Relaxed structures: W3MoS8

Shear strain was applied to W3MoS8 between [1-100] and [0001]. The strain is the decrease of the right angle between them, in hundredths of a radian. Only the atoms relaxed in the strained cells.

W3MoS8 (P-6m2), +0.75% shear strain between [1-100] and [0001], relaxed in PBE+D3(BJ) (VASP):
{"group": "Cm", "cell": {"a": 5.46, "b": 3.152, "c": 24.229, "beta": 90.43}, "sites": [["Mo", "2a", 0.4999, 0.5, 0.5], ["S", "2a", 0.0021, 0, 0.8147], ["S", "2a", 0.0022, 0, 0.3153], ["S", "2a", 0.1645, 0.5, 0.935], ["S", "2a", 0.1645, 0.5, 0.4355], ["S", "2a", 0.1686, 0.5, 0.5645], ["S", "2a", 0.1686, 0.5, 0.065], ["S", "2a", 0.498, 0.5, 0.6847], ["S", "2a", 0.4981, 0.5, 0.1853], ["W", "2a", 0.1667, 0.5, 0.7497], ["W", "2a", 0.1668, 0.5, 0.2503], ["W", "2a", 0.4999, 0.5, 0]]}

W3MoS8 (P-6m2), +1.5% shear strain between [1-100] and [0001], relaxed in PBE+D3(BJ) (VASP):
{"group": "Cm", "cell": {"a": 5.46, "b": 3.152, "c": 24.229, "beta": 90.86}, "sites": [["Mo", "2a", 0.4995, 0.5, 0.5], ["S", "2a", 0.0045, 0, 0.8147], ["S", "2a", 0.0047, 0, 0.3153], ["S", "2a", 0.1621, 0.5, 0.935], ["S", "2a", 0.1621, 0.5, 0.4355], ["S", "2a", 0.1702, 0.5, 0.5645], ["S", "2a", 0.1702, 0.5, 0.065], ["S", "2a", 0.4963, 0.5, 0.6847], ["S", "2a", 0.4965, 0.5, 0.1853], ["W", "2a", 0.1671, 0.5, 0.7497], ["W", "2a", 0.1673, 0.5, 0.2503], ["W", "2a", 0.4995, 0.5, 0]]}

W3MoS8 (P-6m2), +2.25% shear strain between [1-100] and [0001], relaxed in PBE+D3(BJ) (VASP):
{"group": "Cm", "cell": {"a": 5.46, "b": 3.152, "c": 24.23, "beta": 91.29}, "sites": [["Mo", "2a", 0.4984, 0.5, 0.5], ["S", "2a", 0.0076, 0, 0.8147], ["S", "2a", 0.0079, 0, 0.3153], ["S", "2a", 0.159, 0.5, 0.935], ["S", "2a", 0.159, 0.5, 0.4355], ["S", "2a", 0.1711, 0.5, 0.5646], ["S", "2a", 0.1713, 0.5, 0.065], ["S", "2a", 0.4953, 0.5, 0.6846], ["S", "2a", 0.4956, 0.5, 0.1853], ["W", "2a", 0.1681, 0.5, 0.7497], ["W", "2a", 0.1684, 0.5, 0.2503], ["W", "2a", 0.4984, 0.5, 0]]}
